Trigonal FePbF6 from first principles

FePbF6 was modelled from NiPbF6 (R-3) by replacing Ni by Fe.

PBEsol: plane-wave DFT (our DFT code), gave the structure
PET-OMat-S: machine-learned potential, relaxed for itself
r2SCAN: meta-GGA DFT (our DFT code), relaxed for itself

Computing times, on virtual CPUs of a shared AMD EPYC server
Method | k-points | One run
PBEsol (our DFT code) | 9×9×9 | 90 s on 1 CPU
r2SCAN (our DFT code) | 9×9×9 | 74 s on 1 CPU
HSE06 (our DFT code) | 9×9×9 | 50 s on 16 CPUs
HSE06 (VASP) | 5×5×5 | not given
PET-OMat-S | n/a | under 1 s on 1 CPU
PBEsol+DMFT (w2dynamics) | 6×6×6 | not given
One run is the wall time to compute the 8-atom cell from scratch, at fixed geometry with those k-points, plus any analysis of its bands, orbitals and charges, which differs between methods. DMFT's k-points and times are for primitive cells, which can have fewer atoms, and one run covers its bands and all the iterations of its loop.

A machine-learned potential finds that this structure, once disturbed, distorts and gains at least 25 meV per atom. The density of states is a broadened average over interpolated bands, and can be 20% or more from the value at the Fermi level itself. Bulk FePbF6 was computed with parallel spins. At its relaxed geometry under PBEsol, the lower of two antiparallel starts ends about 30 meV per magnetic atom higher, and no other order was tried.

data_FePbF6
_symmetry_space_group_name_H-M 'R-3'
_symmetry_Int_Tables_number 148
_cell_length_a 5.95
_cell_length_b 5.95
_cell_length_c 14.57
_cell_angle_alpha 90
_cell_angle_beta 90
_cell_angle_gamma 120
loop_
_atom_site_label
_atom_site_fract_x
_atom_site_fract_y
_atom_site_fract_z
F1 0.1742 0.3733 0.0933
Fe1 0 0 0.5
Pb1 0 0 0

At 0 K, PBEsol finds no imaginary vibration at the zone centre, though r2SCAN finds it unstable, with imaginary vibration at the zone centre (down to 30i cm⁻¹).

Formation energy (eV/atom): PBEsol gives −2.105, r2SCAN gives −2.378
Spin moment per atom (μB): PBEsol gives 0.50, r2SCAN gives 0.52
Volume per atom (Å³): PBEsol gives 18.61, PET-OMat-S gives 16.75, r2SCAN gives 17.93
Bulk modulus (GPa): PBEsol gives 36, PET-OMat-S gives 12
Density of states at E_F (states/eV per atom): PBEsol gives 0.24, r2SCAN gives 0.10

It has no band gap in PBEsol, and the states at the Fermi level are mainly F p and Fe d. Dynamical mean-field theory (PBEsol+DMFT in w2dynamics; U = 7.2 eV and J = 0.82 eV on Fe d; a static U of 12 eV on F p) describes the paramagnet at 600 K. Such results depend on U and J, and some true Mott insulators stay metals. The paramagnet is a bad metal, in which d electrons of Fe scatter too strongly to form quasiparticles, so it has no mass enhancement. It has unscreened d moments of up to 4.4 μB.